Crystal record: Ca4AgAu3P4 (Imm2)

This crystal was derived from CaAuP (P63/mmc) by replacing 25% of the Au by Ag in an ordered pattern.

We optimised the atoms and lattice with plane-wave r2SCAN, keeping the symmetry. For comparison we relaxed it with the hybrid HSE06, PBEsol and the machine-learned potential PET-MAD-S 1.6.

Computing times, on virtual CPUs of a shared AMD EPYC server
Method | k-points | One run
r2SCAN | 8×8×8 | 2.5 min on 2 CPUs
PBEsol | 8×8×8 | 2.6 min on 1 CPU
HSE06 | 8×8×8 | 86 s on 16 CPUs
PET-MAD-S 1.6 | n/a | under 1 s on 1 CPU
One run is the wall time to compute the 12-atom cell from scratch, at fixed geometry with those k-points, plus any analysis of its bands, orbitals and charges, which differs between methods.

The formation energy's elemental references include orthorhombic P. HSE06 tends to make a metal's bands too wide and its moments too large, so a GGA is often nearer to measurement. The density of states is a broadened average over interpolated bands, and can be 20% or more from the value at the Fermi level itself.

The crystal is orthorhombic, Imm2 (No. 44), with a = 4.279 Å, b = 15.766 Å, c = 7.399 Å. Its sites are P 4d (0, 0.2522, 0.667), 2a (0, 0, 0.334), 2b (0, 1/2, 0.332); Ca 4d (0, 0.3755, 0.002), 4d (0, 0.1257, 0.998); Ag 2b (1/2, 0, 0.167); Au 2a (0, 0, 0.668), 4d (0, 0.2492, 0.333).

Method | Formation energy (eV/atom) | Volume per atom (Å³) | Bulk modulus (GPa) | Density of states within 0.4 eV of E_F (states/eV per atom)
r2SCAN | −0.972 | 20.80 | n/a | 0.14
HSE06 | −0.905 | 20.91 | n/a | 0.05
PBEsol | −0.892 | 20.23 | n/a | 0.22
PET-MAD-S 1.6 | −0.963 | 20.88 | 69 | n/a

It has no band gap in r2SCAN. It has none in HSE06 either.

At 0 K, r2SCAN finds no imaginary vibration at the zone centre.